Relaxed structures: TaNb2C3

In TaNb2C3, one Ta atom in 4 was replaced by Ti, W or Bi. All runs used one cell of 24 atoms, in which the atoms and the lattice relaxed.

TaNb2C3 (P2/m), relaxed in PBEsol:
{"group": "P2/m", "cell": {"a": 5.448, "b": 3.143, "c": 7.701, "beta": 90.01}, "sites": [["C", "1f", 0, 0.5, 0.5], ["C", "1g", 0.5, 0, 0.5], ["C", "2m", 0.1688, 0, 0.8319], ["C", "2n", 0.3354, 0.5, 0.1674], ["Nb", "1b", 0, 0.5, 0], ["Nb", "1d", 0.5, 0, 0], ["Nb", "2m", 0.1655, 0, 0.3317], ["Ta", "2n", 0.3325, 0.5, 0.6661]]}

TaNb2C3 (P2/m), relaxed in r2SCAN+SOC:
{"group": "P2/m", "cell": {"a": 5.483, "b": 3.163, "c": 7.75, "beta": 90.01}, "sites": [["C", "1f", 0, 0.5, 0.5], ["C", "1g", 0.5, 0, 0.5], ["C", "2m", 0.1696, 0, 0.8312], ["C", "2n", 0.3361, 0.5, 0.1678], ["Nb", "1b", 0, 0.5, 0], ["Nb", "1d", 0.5, 0, 0], ["Nb", "2m", 0.1652, 0, 0.3312], ["Ta", "2n", 0.3322, 0.5, 0.666]]}

Ti substituting for Ta in TaNb2C3 (P2/m), 1 in 4, relaxed in PBEsol:
24
Lattice="0 6.2751 0 -5.4355 3.1376 -0.0003 0.0004 -3.1376 7.6783" pbc="T T T"
Nb -0.001 4.706 0.006
C -1.822 1.569 1.287
C -4.519 3.136 1.291
C -1.821 4.706 1.283
C -4.519 6.276 1.291
Nb -0.906 -0.006 2.562
Ta -3.625 1.569 2.557
Nb -0.906 3.144 2.562
Ta -3.618 4.706 2.566
C -2.713 3.147 3.849
C -5.434 4.706 3.839
C -0.009 4.706 3.848
C -2.713 6.266 3.849
Ta -1.807 1.569 5.117
Nb -4.535 3.138 5.129
Ti -1.809 4.706 5.118
Nb -4.535 6.275 5.129
C -0.92 -0.012 6.376
C -3.615 1.569 6.393
C -0.92 3.149 6.376
C -3.603 4.706 6.383
Nb -0.009 -1.569 7.674
Nb -2.711 -0.007 7.665
Nb -2.711 3.145 7.665

Ti substituting for Ta in TaNb2C3 (P2/m), 1 in 4, relaxed in r2SCAN+SOC:
24
Lattice="0 6.3153 0 -5.4717 3.1576 -0.0001 0 -3.1576 7.7291" pbc="T T T"
Nb -0.001 4.736 0.012
C -1.838 1.579 1.297
C -4.546 3.157 1.304
C -1.837 4.736 1.295
C -4.546 6.316 1.304
Nb -0.912 -0.007 2.579
Ta -3.649 1.579 2.57
Nb -0.912 3.164 2.579
Ta -3.643 4.736 2.583
C -2.734 3.164 3.872
C -5.47 4.736 3.865
C -0.005 4.736 3.87
C -2.734 6.309 3.872
Ti -1.821 4.736 5.15
Ta -1.818 1.579 5.15
Nb -4.568 3.159 5.166
Nb -4.568 6.314 5.166
C -0.928 -0.008 6.416
C -3.637 1.579 6.433
C -0.928 3.166 6.416
C -3.628 4.736 6.426
Nb -0.012 -1.579 7.727
Nb -2.727 -0.008 7.712
Nb -2.727 3.166 7.712

W substituting for Ta in TaNb2C3 (P2/m), 1 in 4, relaxed in PBEsol:
24
Lattice="0 6.2746 0 -5.4366 3.1373 0.0004 -0.0005 -3.1373 7.6842" pbc="T T T"
Nb -0.014 4.706 0.004
C -1.826 1.569 1.29
C -4.519 3.135 1.29
C -1.825 4.706 1.289
C -4.519 6.277 1.29
Nb -0.905 -0.002 2.562
Ta -3.634 1.569 2.57
Nb -0.905 3.139 2.562
Ta -3.621 4.706 2.569
C -5.436 4.706 3.845
C -0.004 4.706 3.846
C -2.716 3.147 3.855
C -2.716 6.265 3.855
Ta -1.81 1.569 5.119
Nb -4.543 3.135 5.136
W -1.78 4.706 5.113
Nb -4.543 6.277 5.136
C -0.922 -0.007 6.385
C -3.616 1.569 6.396
C -0.922 3.144 6.385
C -3.602 4.706 6.384
Nb -0.007 -1.569 7.678
Nb -2.712 -0.001 7.672
Nb -2.712 3.138 7.672

Bi substituting for Ta in TaNb2C3 (P2/m), 1 in 4, relaxed in PBEsol:
24
Lattice="0 6.3892 0 -5.5304 3.1946 0.0014 -0.0021 -3.1946 7.7503" pbc="T T T"
Nb -2.795 3.221 0.043
Nb -2.795 6.363 0.043
Nb -5.496 4.792 0.065
Nb -5.523 7.986 0.08
C -1.854 1.597 1.275
C -4.598 3.195 1.305
C -1.856 4.792 1.316
C -4.598 6.388 1.305
Nb -0.893 0.027 2.528
Ta -3.696 1.597 2.511
Nb -0.893 3.168 2.528
Ta -3.725 4.792 2.53
C -2.808 0.074 3.817
C -5.447 1.597 3.82
C -2.808 3.121 3.817
C -5.529 4.792 3.885
Ta -1.839 1.597 5.167
Nb -4.613 3.198 5.18
Bi -1.837 4.792 5.165
Nb -4.613 6.386 5.18
C -3.681 1.597 6.445
C -0.893 0.079 6.505
C -0.893 3.115 6.505
C -3.763 4.792 6.507
